Trigonal CaLaAuCu from first principles

This crystal was modelled from CaLaIrCu (P3m1) by replacing Ir by Au.

How was it computed?
Structure relaxed by r2SCAN in a DFT program. Relaxed separately: the hybrid HSE06.

Computing times, on virtual CPUs of a shared AMD EPYC server
Method | k-points | One run
r2SCAN | 9×9×7 | 63 s on 1 CPU
r2SCAN+SOC | 9×9×7 | 80 s on 1 CPU
HSE06 | 7×7×6 | 35 s on 4 CPUs
HSE03+SOC | 7×7×6 | 2 min on 12 CPUs
One run is the wall time to compute the 4-atom cell from scratch, at fixed geometry with those k-points, plus any analysis of its bands, orbitals and charges, which differs between methods.

The plasma energy is the unscreened one, from the bands' slopes on the Fermi surface, which was sampled on a fine grid of its own, and not on the k-mesh. It is not the plasmon's energy, which is shifted by transitions between bands. Among metals that have been measured, Drude fits to optical data mostly come within 10% of such values for simple and noble metals. They are up to about 40% lower for transition metals and their compounds, and lower still for strongly correlated ones. The mean over directions is a root mean square. Spin-orbit coupling can matter with Au: in tests on metals with 5d elements, it lowered the plasma energy by 5% typically and 17% at most. The resistivity is only the part that phonons cause in a perfect, ordered crystal, by the Boltzmann equation with harmonic phonons and no thermal expansion. In tests, half of 74 compounds measured 1.1 to 2 times r2SCAN's value, or 1.2 to 2.1 times PBEsol's, in part from their defects. A quarter measured more, carbides often several times as much, and a few about a third less than was computed. Spin-orbit coupling is left out, and can matter with Au: in tests with Ta, W, Re, Ir and Pt, leaving it out put the resistivity 4 to 36% low. The mean over directions is the inverse of the mean conductivity, and is near a polycrystal's value. HSE06 tends to make a metal's bands too wide and its moments too large, so a GGA is often nearer to measurement.

Where are the atoms?
Trigonal, P3m1 (No. 156), with a = 4.927 Å, c = 5.061 Å
Ca 1b (1/3, 2/3, 0.001)
Cu 1a (0, 0, 0.733)
La 1c (2/3, 1/3, 0.501)
Au 1a (0, 0, 0.227)

What is known of its stability?
At 0 K, r2SCAN finds no imaginary vibration in a supercell of 72 atoms.

What does the calculation predict?
Property | r2SCAN | HSE06
Formation energy (eV/atom) | −0.393 | −0.364
Volume per atom (Å³) | 26.60 | 27.37
Resistivity from phonons at 300 K (mean over directions), in μΩ cm | 59.6 | n/a
Drude plasma energy (mean over directions), in eV | 3.43 | n/a

It has no band gap in r2SCAN. It has none in HSE06 or HSE03+SOC either.